Crystal record: MgZn3Hg2S5Se (Cm)

MgZn3Hg2S5Se was derived from MgZn5S5Se (Cm; itself made from ZnS by substitution) by replacing 40% of the Zn by Hg in an ordered pattern.

r2SCAN: meta-GGA DFT (our DFT code), gave the structure
HSE06: hybrid DFT (VASP), at the r2SCAN geometry
PBEsol: plane-wave DFT (our DFT code), relaxed for itself

Computing times, on virtual CPUs of a shared Intel Xeon server
Method | k-points | One run
r2SCAN (our DFT code) | 6×3×6 | 3.2 min on 1 CPU
r2SCAN (VASP) | 6×3×6 | not given
PBEsol (our DFT code) | 6×3×6 | 2.3 min on 1 CPU
LAK (VASP) | 6×3×6 | not given
MVS (VASP) | 6×3×6 | not given
HSE06 (VASP) | 4×2×4 | not given
One run is the wall time to compute the 12-atom cell from scratch, at fixed geometry with those k-points, plus any analysis of its bands, orbitals and charges, which differs between methods.

Spin-orbit coupling is left out of the properties listed below, though the crystal holds Hg. The formation energy's elemental references include the S8 molecule.

The crystal is monoclinic (Cm). Its primitive cell in POSCAR format:
MgZn3Hg2S5Se
1.0
0 3.9691 0
-1.8524 0 7.7633
8.7832 -1.9845 -0.0039
Mg S Hg Zn Se
1 5 2 3 1
Direct
0.6764 0.8181 0.3528
0.2617 0.8738 0.5235
0.2606 0.3838 0.5212
0.9088 0.2224 0.8175
0.9105 0.6888 0.821
0.5719 0.5477 0.1438
0.989 0.9994 0.978
0.6669 0.3515 0.3338
0.9946 0.4998 0.9892
0.3375 0.6638 0.6751
0.3326 0.1697 0.6652
0.5895 0.0311 0.179

Band gap (eV): r2SCAN gives 1.09, HSE06 gives 1.65, PBEsol gives 0.63
Formation energy (eV/atom): r2SCAN gives −0.810, PBEsol gives −0.676
Volume per atom (Å³): r2SCAN gives 22.55, PBEsol gives 22.12
Bulk modulus (GPa): PBEsol gives 65
Harmonic-mean electron mass (m_e): r2SCAN gives 0.141, PBEsol gives 0.101
Harmonic-mean hole mass (m_e): r2SCAN gives 0.36, PBEsol gives 0.26

In r2SCAN the gap is direct; the valence edge is mainly Se p and S p.

At 0 K, r2SCAN finds no imaginary vibration at the zone centre. Its r2SCAN energy of mixing from MgZn5S5Se and MgHg5S5Se in the Cm structure is +13 meV/atom.